Tetragonal Ti4CrBi2 from first principles

The starting structure is Materials Project mp-1208257.

Method
VASP relaxed the atoms and the lattice in PBE, with PBE PAW potentials (Ti_pv, Cr_pv, Bi), a 520 eV cutoff, Gaussian smearing of 0.1 eV and 6×6×6 k-points along the computed cell's own vectors. The spins are collinear and spin–orbit coupling is left out, so no moment has an orbital part. An atom's moment is the part within a sphere round it, so the atoms' moments needn't add up to the cell's.

Computing times, on virtual CPUs of a shared Intel Xeon server
Method | k-points | Work | Runs | Total CPU time
PBE (VASP) | 6×6×6 | 1 cell of 14 atoms, relaxed | 6 | 6.2 h
A total includes any relaxation, mostly from another method's geometry, and further runs for band edges, spin states, other properties or references, whose cells and meshes can differ.

The PBE formation energy is against the pure elements, each relaxed by the same method, and has no fitted corrections. In a test on known compounds, such values lay typically 0.05 eV per atom from measured enthalpies, and over 0.18 in one case of ten. It doesn't show whether the crystal is stable against other compounds.

Results
Net spin moment of the 14-atom cell: PBE gives 0.00 μB
Formation energy: PBE gives −0.216 eV/atom
Volume: PBE gives 20.31 Å³ per atom

In PBE the state given has no atom with a moment of 0.1 μB or more, and no gap or one of under 0.1 eV. Its spins started with sizes of 3 μB on Cr. The crystal was first relaxed from a start with parallel spins, and two other patterns of signs were then tried at that geometry. Both ended with much the same moments as the first. An order that wasn't tried may lie lower. The relaxation kept the symmetry of the atoms and their starting spins. Any distortions of under 0.02 Å were then averaged out.

Structure
The crystal is tetragonal, I4/mcm (No. 140), with a = 10.561 Å, c = 5.099 Å. These and the sites are of the conventional cell, and the computed one has 14 atoms.

Element | Site | Position | Spin moment in PBE (μB)
Ti | 16k | 0.0795, 0.1918, 0 | 0.00
Cr | 4a | 0, 0, 1/4 | 0.00
Bi | 8h | 0.3604, 0.1396, 0 | 0.00

Experiment
The measured lattice constant a is 10.516 Å (Richter et al., 1997; the middle of 3 reports), while PBE gives 10.561 Å. The measured lattice constant c is 5.067 Å (Richter et al., 1997; the middle of 3 reports), while PBE gives 5.099 Å.